Relaxed structures: Li2Mg4PtNi

One point defect at a time was put into Li2Mg4PtNi: Li vacancy; Pt-on-Mg antisite (next to 4 Li, 1 Ni and 3 Pt); Mg-on-Pt antisite. The perfect cell has 32 atoms. Its lattice was held, and the atoms relaxed.

A neutral Li vacancy in Li2Mg4PtNi (R-3m), 32-atom cell, relaxed in PBE (VASP):
{"group": "R3m", "cell": {"a": 9.039, "c": 22.119}, "sites": [["Li", "3a", 0, 0, 0.7476], ["Li", "9b", 0.1675, 0.335, 0.0815], ["Li", "9b", 0.1678, 0.3356, 0.5859], ["Mg", "3a", 0, 0, 0.1305], ["Mg", "3a", 0, 0, 0.37], ["Mg", "3a", 0, 0, 0.622], ["Mg", "3a", 0, 0, 0.8743], ["Mg", "9b", 0.0021, 0.5011, 0.127], ["Mg", "9b", 0.0118, 0.5059, 0.8754], ["Mg", "9b", 0.1684, 0.3368, 0.7097], ["Mg", "9b", 0.1742, 0.3484, 0.9552], ["Ni", "3a", 0, 0, 0.4992], ["Ni", "9b", 0.0064, 0.5032, 0.4986], ["Pt", "3a", 0, 0, 0.9994], ["Pt", "9b", 0.1699, 0.3398, 0.335]]}

A neutral Pt-on-Mg antisite (next to 4 Li, 1 Ni and 3 Pt) in Li2Mg4PtNi (R-3m), 32-atom cell, relaxed in PBE (VASP):
{"group": "R3m", "cell": {"a": 9.039, "c": 22.119}, "sites": [["Li", "3a", 0, 0, 0.2478], ["Li", "3a", 0, 0, 0.7636], ["Li", "9b", 0.0037, 0.5019, 0.7514], ["Li", "9b", 0.1721, 0.3441, 0.5794], ["Mg", "3a", 0, 0, 0.1237], ["Mg", "3a", 0, 0, 0.3733], ["Mg", "3a", 0, 0, 0.627], ["Mg", "9b", 0.0007, 0.5004, 0.8758], ["Mg", "9b", 0.0023, 0.5012, 0.3738], ["Mg", "9b", 0.007, 0.5035, 0.6244], ["Mg", "9b", 0.1668, 0.3335, 0.4573], ["Ni", "3a", 0, 0, 0.9993], ["Ni", "9b", 0.0027, 0.5013, 0.9994], ["Pt", "3a", 0, 0, 0.4996], ["Pt", "3a", 0, 0, 0.8844], ["Pt", "9b", 0.1669, 0.3337, 0.8323]]}

A neutral Mg-on-Pt antisite in Li2Mg4PtNi (R-3m), 32-atom cell, relaxed in PBE (VASP):
{"group": "R-3m", "cell": {"a": 9.039, "c": 22.119}, "sites": [["Li", "6c", 0, 0, 0.2519], ["Li", "18h", 0.0005, 0.5002, 0.2524], ["Mg", "3a", 0, 0, 0], ["Mg", "6c", 0, 0, 0.1327], ["Mg", "6c", 0, 0, 0.3772], ["Mg", "18h", 0.0031, 0.5015, 0.1268], ["Mg", "18h", 0.0168, 0.5084, 0.3792], ["Ni", "3b", 0, 0, 0.5], ["Ni", "9d", 0, 0.5, 0.5], ["Pt", "9e", 0, 0.5, 0]]}
